Relaxed structures: Ag

In pure Ag, a fraction x of the Ag atoms was replaced by Pd. Every composition used one cell of 4 atoms, and the atoms and the lattice relaxed.

Ag3Pd (Pm-3m), relaxed in PBEsol (VASP):
{"group": "Pm-3m", "cell": {"a": 4.003}, "sites": [["Ag", "3c", 0, 0.5, 0.5], ["Pd", "1a", 0, 0, 0]]}

AgPd (P4/mmm), relaxed in PBEsol (VASP):
{"group": "P4/mmm", "cell": {"a": 2.78, "c": 4.008}, "sites": [["Ag", "1d", 0.5, 0.5, 0.5], ["Pd", "1a", 0, 0, 0]]}

AgPd3 (Pm-3m), relaxed in PBEsol (VASP):
{"group": "Pm-3m", "cell": {"a": 3.914}, "sites": [["Ag", "1b", 0.5, 0.5, 0.5], ["Pd", "3d", 0, 0, 0.5]]}
